CuCoOSe (R3m)

This crystal was derived from PdCoOSe (R3m; itself made from PdCoO2 by substitution) by replacing Pd by Cu.

How was it computed?
Structure relaxed by PBE in the program GPAW. Also run on that structure: r2SCAN (VASP). Relaxed separately: the machine-learned potential PET-MAD-S 1.6.

Computing times, on virtual CPUs of a shared server
Method | k-points | One run
PBE (GPAW) | 14×14×14 | 6.9 min on 8 CPUs
r2SCAN (VASP) | 14×14×14 | not given
PET-MAD-S 1.6 | n/a | under 1 s on 1 CPU
One run is the wall time to compute the 4-atom cell from scratch, at fixed geometry with those k-points, plus any analysis of its bands, orbitals and charges, which differs between methods.

A machine-learned potential finds that this structure, once disturbed, distorts and gains at least 50 meV per atom. The properties listed below are for a state with no moment on Co. In PBE, the conduction edge lies off the points of symmetry and was only roughly located, which at times puts the electron mass 10% or more off. In r2SCAN, the valence edge lies off the points of symmetry and was only roughly located, which at times puts the hole mass 10% or more off.

Where are the atoms?
data_CuCoOSe
_symmetry_space_group_name_H-M 'R3m'
_symmetry_Int_Tables_number 160
_cell_length_a 3.259
_cell_length_b 3.259
_cell_length_c 18.989
_cell_angle_alpha 90
_cell_angle_beta 90
_cell_angle_gamma 120
loop_
_atom_site_label
_atom_site_fract_x
_atom_site_fract_y
_atom_site_fract_z
O1 0 0 0.8923
Co1 0 0 0.5088
Se1 0 0 0.1096
Cu1 0 0 0.9893

Co has 3 O at 2.11 and 3 Se at 2.26 Å.

What is known of its stability?
At 0 K, PET-MAD-S 1.6 finds it unstable, with imaginary vibration in a supercell of 16 atoms (down to 57i cm⁻¹).

What does the calculation predict?
Property | Method and value
Band gap (eV) | PBE gives 0.43, r2SCAN gives 0.84
Formation energy (eV/atom) | PBE gives −0.333
Volume per atom (Å³) | PBE gives 14.55, PET-MAD-S 1.6 gives 13.94
Bulk modulus (GPa) | PET-MAD-S 1.6 gives 122
Harmonic-mean electron mass (m_e) | PBE gives 0.509, r2SCAN gives 0.573
Harmonic-mean hole mass (m_e) | r2SCAN gives 1.76

In PBE the gap is indirect; the valence edge is mainly Co d; the conduction edge is mainly Co d.